Crystal record: Li2AuPtCd4 (R3m)

Li2AuPtCd4 was built from Li2AuAgCd4 (R3m; itself made from AuAgCd2 by substitution) by replacing Ag by Pt.

How was it computed?
PBE: plane-wave DFT (GPAW), gave the structure
PET-OMAD-S: machine-learned potential, relaxed for itself
rSCAN: meta-GGA DFT (VASP), relaxed for itself

Computing times, on virtual CPUs of a shared server
Method | k-points | One run
PBE (GPAW) | 9×9×9 | 3.6 min on 8 CPUs
rSCAN (VASP) | 9×9×9 | not given
PET-OMAD-S | n/a | under 1 s on 1 CPU
One run is the wall time to compute the 8-atom cell from scratch, at fixed geometry with those k-points, plus any analysis of its bands, orbitals and charges, which differs between methods.

The density of states is a broadened average over interpolated bands, and can be 20% or more from the value at the Fermi level itself.

What does the calculation predict?
Method | Formation energy (eV/atom) | Volume per atom (Å³) | Bulk modulus (GPa) | Density of states at E_F (states/eV per atom)
PBE | −0.317 | 18.25 | n/a | 0.29
PET-OMAD-S | −0.307 | 17.22 | 68 | n/a
rSCAN | n/a | 17.85 | n/a | 0.26

It has no band gap in PBE.

What is known of its stability?
At 0 K, PET-OMAD-S finds a vibration that is very soft or unstable.

Where are the atoms?
{"space_group": "R3m (No. 160, hexagonal axes)", "abc_angstrom": [4.697, 4.697, 22.922], "angles": [90, 90, 120], "sites": [["Li", "3a", 0, 0, 0.0036], ["Li", "3a", 0, 0, 0.2471], ["Pt", "3a", 0, 0, 0.5041], ["Cd", "3a", 0, 0, 0.3756], ["Cd", "3a", 0, 0, 0.128], ["Cd", "3a", 0, 0, 0.8735], ["Cd", "3a", 0, 0, 0.6232], ["Au", "3a", 0, 0, 0.7448]]}